Computed properties of Mg2HgSnSe4 (Pmm2)

Mg2HgSnSe4 was built from Mg2PbSnSe4 (Pmm2; itself made from PbSe by substitution) by replacing Pb by Hg.

PBEsol: plane-wave DFT (VASP), gave the structure
MACE-MPA-0: machine-learned potential, relaxed for itself
r2SCAN: meta-GGA DFT (VASP), relaxed for itself

Computing times, on virtual CPUs of a shared Intel Xeon server
Method | k-points | One run
PBEsol (VASP) | 10×7×5 | 2.8 min on 1 CPU
r2SCAN (VASP) | 10×7×5 | 3.8 min on 2 CPUs
HSE06 (VASP) | 10×6×6 | 37 min on 16 CPUs
HSEsol (VASP) | 6×4×3 | 9.8 min on 16 CPUs
MACE-MPA-0 | n/a | under 1 s on 1 CPU
One run is the wall time to compute the 8-atom cell from scratch, at fixed geometry with those k-points, plus any analysis of its bands, orbitals and charges, which differs between methods. HSE06 (VASP) takes its exact exchange from every second k-point along each axis.

The density of states is a broadened average over interpolated bands, and can be 20% or more from the value at the Fermi level itself.

{"space_group": "Pmm2 (No. 25)", "abc_angstrom": [3.992, 5.589, 8.112], "angles": [90, 90, 90], "sites": [["Mg", "1a", 0, 0, 0.9962], ["Mg", "1d", 0.5, 0.5, 0.7582], ["Se", "1b", 0, 0.5, 0.9828], ["Se", "1c", 0.5, 0, 0.2313], ["Se", "1b", 0, 0.5, 0.5219], ["Se", "1c", 0.5, 0, 0.7623], ["Sn", "1a", 0, 0, 0.5016], ["Hg", "1d", 0.5, 0.5, 0.2457]]}

At 0 K, PBEsol finds no imaginary vibration at the zone centre, though MACE-MPA-0 finds it unstable against strain.

Property | Method and value
Formation energy (eV/atom) | PBEsol gives −0.725, MACE-MPA-0 gives −0.711
Volume per atom (Å³) | PBEsol gives 22.63, MACE-MPA-0 gives 23.82, r2SCAN gives 23.14
Bulk modulus (GPa) | PBEsol gives 62, r2SCAN gives 60
Density of states at E_F (states/eV per atom) | PBEsol gives 0.19, r2SCAN gives 0.19
Shear modulus (GPa) | PBEsol gives 29, r2SCAN gives 29

It has no band gap in PBEsol, and the states at the Fermi level are mainly Se p and Sn s. It has none in HSE06 either. GAM in the program VASP has no result, as its relaxation didn't settle in 14 steps.